Relaxed structures: CrN

In CrN, one N atom in 16 was replaced by H, P or As. All runs used one cell of 32 atoms, in which the atoms and the lattice relaxed.

H substituting for N in CrN (I4/mmm), 1 in 16, spin-polarized, relaxed in PBEsol:
{"group": "I-42m", "cell": {"a": 5.763, "c": 16.112}, "sites": [["Cr", "4e", 0, 0, 0.1272], ["Cr", "4e", 0, 0, 0.3756], ["Cr", "8h", 0, 0.5, 0.1248], ["Cr", "8i", 0.248, 0.248, 0.0019], ["Cr", "8i", 0.2497, 0.2497, 0.2505], ["H", "2a", 0, 0, 0], ["N", "2b", 0, 0, 0.5], ["N", "4c", 0, 0.5, 0], ["N", "4d", 0, 0.5, 0.25], ["N", "4e", 0, 0, 0.2488], ["N", "8i", 0.2486, 0.2486, 0.1252], ["N", "8i", 0.2491, 0.2491, 0.8767]]}
